WCrCN (P-3m1)

WCrCN was derived from WMoCN (P-3m1; itself made from MoN by substitution) by replacing Mo by Cr.

The geometry is from PBEsol (Quantum ESPRESSO, 50 Ry cutoff) under symmetry constraints. Values from the machine-learned potential PET-OMat-S follow a separate relaxation.

Computing times, on virtual CPUs of a shared server
Method | k-points | One run
PBEsol (Quantum ESPRESSO) | 16×16×4 | 2.6 min on 6 CPUs
r2SCAN (VASP) | 16×16×4 | not given
PET-OMat-S | n/a | under 1 s on 1 CPU
One run is the wall time to compute the 8-atom cell from scratch, at fixed geometry with those k-points, plus any analysis of its bands, orbitals and charges, which differs between methods.

The density of states is a broadened average over interpolated bands, and can be 20% or more from the value at the Fermi level itself. The properties listed below are for a state without spin. A further run found that under PBEsol a magnetic state lies lower, so the missing moment comes from the set-up and isn't that functional's prediction. The formation energy's elemental references include diamond-cubic C.

{"space_group": "P-3m1 (No. 164)", "abc_angstrom": [2.794, 2.794, 10.828], "angles": [90, 90, 120], "sites": [["C", "2d", 0.3333, 0.6667, 0.117], ["N", "2d", 0.6667, 0.3333, 0.385], ["Cr", "1a", 0, 0, 0], ["Cr", "1b", 0, 0, 0.5], ["W", "2c", 0, 0, 0.25]]}

At 0 K, PET-OMat-S finds it unstable, with imaginary vibration in a supercell of 32 atoms (down to 111i cm⁻¹).

Property | Method and value
Formation energy (eV/atom) | PBEsol gives −0.295, PET-OMat-S gives −0.171
Volume per atom (Å³) | PBEsol gives 9.15, PET-OMat-S gives 9.56
Bulk modulus (GPa) | PET-OMat-S gives 302
Density of states at E_F (states/eV per atom) | PBEsol gives 0.49

It has no band gap in PBEsol, and the states at the Fermi level are mainly Cr d and W d. Local-orbital PBEsol in the program SIESTA disagrees on the formation energy, giving −0.421 eV/atom.